Monoclinic LiCuMnO3 from first principles

The starting structure is that of Li2MnO3 (C2/m), with the Li on one of its sites replaced by Cu.

VASP relaxed the atoms and the lattice in PBE+U, with PBE PAW potentials (Li_sv, O, Mn_pv, Cu), a 520 eV cutoff, Gaussian smearing of 0.05 eV, U = 3.9 eV on Mn d and 6×6×5 k-points along the computed cell's own vectors. r2SCAN was run once at that geometry, with no U, from the same starting spins. The spins are collinear and spin–orbit coupling is left out, so no moment has an orbital part. An atom's moment is the part within a sphere round it, so the atoms' moments needn't add up to the cell's. In a test, such moments on V to Ni lay typically 0.2 to 0.4 μB from measured ordered moments. In a test, a search of spin orders like the one below ended with antiparallel spins for three in four known antiferromagnets, and with parallel ones for seven in eight ferromagnets.

Computing times, on virtual CPUs of a shared server
Method | k-points | Work | Runs | Total CPU time
PBE+U (VASP) | 6×6×5 | 1 cell of 12 atoms, relaxed | 7 | 6 h
r2SCAN (VASP) | 6×6×5 | 1 cell of 12 atoms, fixed geometry | 1 | 32 min
A total includes any relaxation, mostly from another method's geometry, and further runs for band edges, spin states, other properties or references, whose cells and meshes can differ.

The PBE+U formation energy is against the pure elements, each relaxed by the same method but with no U on Mn. It includes the fitted corrections of Wang et al. (2021) that the Materials Project uses: −0.687 eV for each O and −1.668 eV for each Mn. In a test on known compounds, such values lay typically 0.05 eV per atom from measured enthalpies, and over 0.18 in one case of ten. It doesn't show whether the crystal is stable against other compounds.

The crystal is monoclinic (C2/m). Its 12-atom cell in JSON:
{"lattice_angstrom": [[2.6574, -4.3787, -0.1286], [2.6574, 4.3787, -0.1286], [-2.0427, 0.0, 5.0758]], "species": ["Li", "Li", "O", "O", "O", "O", "O", "O", "Mn", "Mn", "Cu", "Cu"], "fractional": [[0.5, 0.5, 0.0], [0.0, 0.0, 0.5], [0.2764, 0.2764, 0.2487], [0.7236, 0.7236, 0.7513], [0.9766, 0.6277, 0.2273], [0.3723, 0.0234, 0.7727], [0.0234, 0.3723, 0.7727], [0.6277, 0.9766, 0.2273], [0.8314, 0.1686, 0.0], [0.1686, 0.8314, 0.0], [0.3343, 0.6657, 0.5], [0.6657, 0.3343, 0.5]]}

Spin moments in μB, in the same order of atoms:
PBE+U: 0.00 0.00 0.00 0.00 0.12 0.12 −0.12 −0.12 3.80 −3.80 0.49 −0.49
r2SCAN: 0.00 0.00 0.00 0.00 −0.01 −0.01 0.01 0.01 3.62 −3.62 −0.36 0.36

Net spin moment of the 12-atom cell: PBE+U gives 0.00 μB, r2SCAN gives 0.01 μB
Formation energy: PBE+U gives −1.696 eV/atom
Volume: PBE+U gives 9.65 Å³ per atom

In PBE+U the state given has antiparallel spins that cancel, and a gap at the computed k-points. Its spins started with sizes of 5 μB on Mn and 1 μB on Cu. The crystal was first relaxed from a start with parallel spins, and two other patterns of signs were then tried at that geometry. The lower lay 4 meV per atom of Cu or Mn below the first state, so it was relaxed in its turn and is the one given. The first had antiparallel spins that don't cancel, with a net moment of 6.00 μB for this cell. So small a difference leaves the true order open. The relaxation kept the symmetry of the atoms and their starting spins. Any distortions of under 0.02 Å were then averaged out.